Relaxed structures: YPt2GaSi

Films of YPt2GaSi with (100) faces were cut to different thicknesses. Each has the bulk's composition, and bare surfaces. Indices refer to the conventional cell of the ordered crystal (P4/nmm). The in-plane lattice was held at the bulk's, and all atoms relaxed.

YPt2GaSi (P4/nmm), relaxed in PBEsol (VASP):
{"group": "P4/nmm", "origin": 2, "cell": {"a": 4.138, "c": 10.173}, "sites": [["Ga", "2b", 0.25, 0.75, 0.5], ["Pt", "2a", 0.25, 0.75, 0], ["Pt", "2c", 0.25, 0.25, 0.3562], ["Si", "2c", 0.25, 0.25, 0.1292], ["Y", "2c", 0.25, 0.25, 0.7506]]}

The (100) surface of YPt2GaSi (P4/nmm), 4.1 Å film, relaxed in r2SCAN (VASP):
10
Lattice="4.1703 0 0 0 10.1879 0 0 0 15.0691" pbc="T T F"
Si 2.085 9.139 6.158
Ga 0 5.384 6.638
Pt 0 10.144 6.55
Y 2.085 2.115 6.672
Pt 2.085 6.829 6.857
Pt 0 3.359 8.212
Ga 2.085 4.804 8.431
Y 0 8.073 8.397
Pt 2.085 0.044 8.519
Si 0 1.049 8.911

The (100) surface of YPt2GaSi (P4/nmm), 4.1 Å film, relaxed in PBEsol (VASP):
10
Lattice="4.138 0 0 0 10.1736 0 0 0 15.0691" pbc="T T F"
Si 2.069 9.097 6.16
Y 2.069 2.074 6.614
Ga 0 5.437 6.645
Pt 0 10.13 6.57
Pt 2.069 6.841 6.966
Pt 0 3.332 8.103
Ga 2.069 4.737 8.424
Pt 2.069 0.043 8.5
Y 0 8.1 8.456
Si 0 1.077 8.909

The (100) surface of YPt2GaSi (P4/nmm), 6.2 Å film, relaxed in r2SCAN (VASP):
15
Lattice="4.1703 0 0 0 10.1879 0 0 0 17.1382" pbc="T T F"
Si 2.085 9.023 6.339
Ga 0 5.155 6.457
Pt 2.085 6.638 6.583
Pt 0 10.135 6.614
Y 2.085 2.381 6.686
Si 0 1.247 8.569
Pt 0 3.576 8.569
Ga 2.085 5.07 8.569
Y 0 7.691 8.569
Pt 2.085 10.134 8.569
Y 2.085 2.381 10.452
Pt 0 10.135 10.524
Pt 2.085 6.638 10.555
Ga 0 5.155 10.681
Si 2.085 9.023 10.799

The (100) surface of YPt2GaSi (P4/nmm), 6.2 Å film, relaxed in PBEsol (VASP):
15
Lattice="4.138 0 0 0 10.1736 0 0 0 17.1382" pbc="T T F"
Si 2.069 9 6.337
Ga 0 5.154 6.474
Pt 2.069 6.634 6.595
Pt 0 10.119 6.618
Y 2.069 2.375 6.716
Si 0 1.243 8.569
Pt 0 3.567 8.569
Ga 2.069 5.068 8.569
Y 0 7.693 8.569
Pt 2.069 10.113 8.569
Y 2.069 2.375 10.422
Pt 2.069 6.634 10.543
Pt 0 10.119 10.52
Ga 0 5.154 10.664
Si 2.069 9 10.801

The (100) surface of YPt2GaSi (P4/nmm), 8.3 Å film, relaxed in r2SCAN (VASP):
20
Lattice="4.1703 0 0 0 10.1879 0 0 0 19.2074" pbc="T T F"
Ga 0 5.25 6.314
Si 2.085 9.108 6.369
Pt 2.085 6.717 6.481
Y 2.085 2.472 6.747
Pt 0 10.157 6.71
Pt 0 3.699 8.398
Y 0 7.663 8.46
Pt 2.085 0.049 8.621
Si 0 1.377 8.645
Ga 2.085 5.183 8.598
Ga 0 5.005 10.609
Si 2.085 8.811 10.562
Pt 0 10.139 10.586
Y 2.085 2.525 10.748
Pt 2.085 6.489 10.81
Pt 2.085 0.031 12.497
Y 0 7.716 12.461
Pt 0 3.471 12.727
Si 0 1.08 12.838
Ga 2.085 4.938 12.894

The (100) surface of YPt2GaSi (P4/nmm), 8.3 Å film, relaxed in PBEsol (VASP):
20
Lattice="4.138 0 0 0 10.1736 0 0 0 19.2074" pbc="T T F"
Ga 0 5.252 6.328
Si 2.069 9.097 6.375
Pt 2.069 6.719 6.498
Pt 0 10.158 6.728
Y 2.069 2.46 6.777
Pt 0 3.702 8.4
Y 0 7.666 8.467
Pt 2.069 0.052 8.626
Ga 2.069 5.187 8.593
Si 0 1.388 8.664
Si 2.069 8.785 10.543
Ga 0 4.987 10.614
Pt 0 10.121 10.581
Y 2.069 2.507 10.74
Pt 2.069 6.471 10.807
Y 0 7.714 12.43
Pt 2.069 0.015 12.479
Pt 0 3.454 12.709
Si 0 1.077 12.832
Ga 2.069 4.921 12.88
